Computed properties of NaAuC2N2 (R-3)

NaAuC2N2 was derived from KAuC2N2 (R-3) by replacing K by Na.

PBE: plane-wave DFT (VASP), gave the structure
PBE0@PBE: hybrid DFT (GPAW), at the PBE geometry
SevenNet-0: machine-learned potential, relaxed for itself

Computing times, on virtual CPUs of a shared server
Method | k-points | One run
PBE (VASP) | 4×4×4 | not given
PBE0@PBE (GPAW) | 2×2×2 | 4.8 min on 4 CPUs
SevenNet-0 | n/a | under 1 s on 1 CPU
One run is the wall time to compute the 18-atom cell from scratch, at fixed geometry with those k-points, plus any analysis of its bands, orbitals and charges, which differs between methods.

The formation energy's elemental references include diamond-cubic C.

The crystal is trigonal (R-3). Its primitive cell in POSCAR format:
NaAuC2N2
1.0
3.3543 5.8097 0
6.7085 0 0
-3.3543 -1.9366 -8.5296
C N Na Au
6 6 3 3
Direct
0.8213 0.4277 0.2831
0.4277 0.0341 0.2831
0.0341 0.8213 0.2831
0.1787 0.5723 0.7169
0.5723 0.9659 0.7169
0.9659 0.1787 0.7169
0.7171 0.3838 0.1541
0.3838 0.0531 0.1541
0.0531 0.7171 0.1541
0.2829 0.6162 0.8459
0.6162 0.9469 0.8459
0.9469 0.2829 0.8459
0 0 0
0.3379 0.3379 0.0137
0.6621 0.6621 0.9863
0 0 0.5
0 0.5 0.5
0.5 0 0.5

Na has 6 N at 2.53 to 2.66 Å.

At 0 K, SevenNet-0 finds no imaginary vibration in a supercell of 72 atoms.

Property | Method and value
Band gap (eV) | PBE gives 1.81, PBE0@PBE gives 3.28
Formation energy (eV/atom) | PBE gives −0.103, SevenNet-0 gives −0.112
Volume per atom (Å³) | PBE gives 18.47, SevenNet-0 gives 18.61
Bulk modulus (GPa) | SevenNet-0 gives 23
Harmonic-mean electron mass (m_e) | PBE gives 0.311

In PBE the gap is direct; the valence edge is mainly Au d and Au s; the conduction edge is mainly Au p and N p.